Relaxed structures: InAl3AsBi3

Biaxial strain was applied to InAl3AsBi3 in the (001) plane. Positive strain is tensile. Indices refer to the conventional cell of the ordered crystal (Cm). The atoms and the rest of the lattice relaxed, so that the only stress is the imposed one.

InAl3AsBi3 (Cm), -2.4% biaxial strain in the (001) plane, relaxed in r2SCAN (VASP):
{"group": "Cm", "cell": {"a": 14.341, "b": 4.333, "c": 7.838, "beta": 98.82}, "sites": [["Al", "2a", 0.0146, 0, 0.0032], ["Al", "2a", 0.2409, 0.5, 0.2232], ["Al", "2a", 0.2457, 0, 0.7734], ["As", "2a", 0.1875, 0, 0.0621], ["Bi", "2a", 0.1974, 0.5, 0.5626], ["Bi", "2a", 0.4309, 0.5, 0.2875], ["Bi", "2a", 0.4376, 0, 0.8335], ["In", "2a", 0.4955, 0, 0.5045]]}

InAl3AsBi3 (Cm), -2.4% biaxial strain in the (001) plane, relaxed in PBEsol (VASP):
{"group": "Cm", "cell": {"a": 14.311, "b": 4.323, "c": 7.841, "beta": 98.83}, "sites": [["Al", "2a", 0.0151, 0, 0.0035], ["Al", "2a", 0.2404, 0.5, 0.2226], ["Al", "2a", 0.2446, 0, 0.7729], ["As", "2a", 0.1884, 0, 0.0624], ["Bi", "2a", 0.1978, 0.5, 0.5614], ["Bi", "2a", 0.4311, 0.5, 0.2878], ["Bi", "2a", 0.4368, 0, 0.8335], ["In", "2a", 0.4958, 0, 0.506]]}

InAl3AsBi3 (Cm), -1.2% biaxial strain in the (001) plane, relaxed in r2SCAN (VASP):
{"group": "Cm", "cell": {"a": 14.517, "b": 4.386, "c": 7.772, "beta": 99.4}, "sites": [["Al", "2a", 0.015, 0, 0.0025], ["Al", "2a", 0.2412, 0.5, 0.2234], ["Al", "2a", 0.2464, 0, 0.7736], ["As", "2a", 0.1872, 0, 0.0626], ["Bi", "2a", 0.1965, 0.5, 0.5636], ["Bi", "2a", 0.4304, 0.5, 0.287], ["Bi", "2a", 0.4377, 0, 0.8341], ["In", "2a", 0.4957, 0, 0.5032]]}

InAl3AsBi3 (Cm), -1.2% biaxial strain in the (001) plane, relaxed in PBEsol (VASP):
{"group": "Cm", "cell": {"a": 14.486, "b": 4.376, "c": 7.759, "beta": 99.41}, "sites": [["Al", "2a", 0.0156, 0, 0.0023], ["Al", "2a", 0.2411, 0.5, 0.2233], ["Al", "2a", 0.2456, 0, 0.7732], ["As", "2a", 0.188, 0, 0.0633], ["Bi", "2a", 0.1964, 0.5, 0.5628], ["Bi", "2a", 0.4307, 0.5, 0.2869], ["Bi", "2a", 0.4371, 0, 0.8342], ["In", "2a", 0.4956, 0, 0.504]]}

InAl3AsBi3 (Cm), +1.2% biaxial strain in the (001) plane, relaxed in r2SCAN (VASP):
{"group": "Cm", "cell": {"a": 14.869, "b": 4.492, "c": 7.648, "beta": 100.63}, "sites": [["Al", "2a", 0.2526, 0.5, 0.2256], ["Al", "2a", 0.2583, 0, 0.7759], ["Al", "2a", 0.4843, 0.5, 0.999], ["As", "2a", 0.3133, 0.5, 0.9364], ["Bi", "2a", 0.0622, 0.5, 0.1648], ["Bi", "2a", 0.0703, 0, 0.7142], ["Bi", "2a", 0.305, 0, 0.4345], ["In", "2a", 0.0041, 0.5, 0.4995]]}

InAl3AsBi3 (Cm), +1.2% biaxial strain in the (001) plane, relaxed in PBEsol (VASP):
{"group": "Cm", "cell": {"a": 14.838, "b": 4.482, "c": 7.614, "beta": 100.73}, "sites": [["Al", "2a", 0.253, 0.5, 0.2256], ["Al", "2a", 0.2584, 0, 0.7761], ["Al", "2a", 0.4836, 0.5, 0.9997], ["As", "2a", 0.3126, 0.5, 0.935], ["Bi", "2a", 0.0627, 0.5, 0.1646], ["Bi", "2a", 0.0703, 0, 0.7148], ["Bi", "2a", 0.3052, 0, 0.4347], ["In", "2a", 0.0041, 0.5, 0.4994]]}

InAl3AsBi3 (Cm), +2.4% biaxial strain in the (001) plane, relaxed in r2SCAN (VASP):
{"group": "Cm", "cell": {"a": 15.046, "b": 4.546, "c": 7.586, "beta": 101.28}, "sites": [["Al", "2a", 0.2522, 0.5, 0.2254], ["Al", "2a", 0.258, 0, 0.7759], ["Al", "2a", 0.484, 0.5, 0.9996], ["As", "2a", 0.3135, 0.5, 0.9361], ["Bi", "2a", 0.0621, 0.5, 0.1641], ["Bi", "2a", 0.0707, 0, 0.7145], ["Bi", "2a", 0.3056, 0, 0.4338], ["In", "2a", 0.0039, 0.5, 0.5007]]}

InAl3AsBi3 (Cm), +2.4% biaxial strain in the (001) plane, relaxed in PBEsol (VASP):
{"group": "Cm", "cell": {"a": 15.015, "b": 4.535, "c": 7.543, "beta": 101.48}, "sites": [["Al", "2a", 0.2526, 0.5, 0.2249], ["Al", "2a", 0.2583, 0, 0.7758], ["Al", "2a", 0.4832, 0.5, 0.0008], ["As", "2a", 0.3127, 0.5, 0.9342], ["Bi", "2a", 0.0626, 0.5, 0.1639], ["Bi", "2a", 0.0708, 0, 0.7158], ["Bi", "2a", 0.3059, 0, 0.4335], ["In", "2a", 0.004, 0.5, 0.5011]]}

InAl3AsBi3 (Cm), +2.4% biaxial strain in the (001) plane, other dimensions held, relaxed in r2SCAN (VASP):
{"group": "Cm", "cell": {"a": 15.045, "b": 4.546, "c": 7.715, "beta": 100.24}, "sites": [["Al", "2a", 0.2523, 0.5, 0.226], ["Al", "2a", 0.258, 0, 0.7759], ["Al", "2a", 0.4844, 0.5, 0.9991], ["As", "2a", 0.3137, 0.5, 0.9371], ["Bi", "2a", 0.0619, 0.5, 0.1647], ["Bi", "2a", 0.0701, 0, 0.7131], ["Bi", "2a", 0.3055, 0, 0.4341], ["In", "2a", 0.0041, 0.5, 0.5001]]}

InAl3AsBi3 (Cm), +2.4% biaxial strain in the (001) plane, other dimensions held, relaxed in PBEsol (VASP):
{"group": "Cm", "cell": {"a": 15.014, "b": 4.535, "c": 7.695, "beta": 100.28}, "sites": [["Al", "2a", 0.2527, 0.5, 0.2262], ["Al", "2a", 0.2582, 0, 0.7763], ["Al", "2a", 0.4838, 0.5, 0.9994], ["As", "2a", 0.313, 0.5, 0.9361], ["Bi", "2a", 0.0623, 0.5, 0.1643], ["Bi", "2a", 0.0701, 0, 0.7133], ["Bi", "2a", 0.3057, 0, 0.4346], ["In", "2a", 0.0042, 0.5, 0.4997]]}
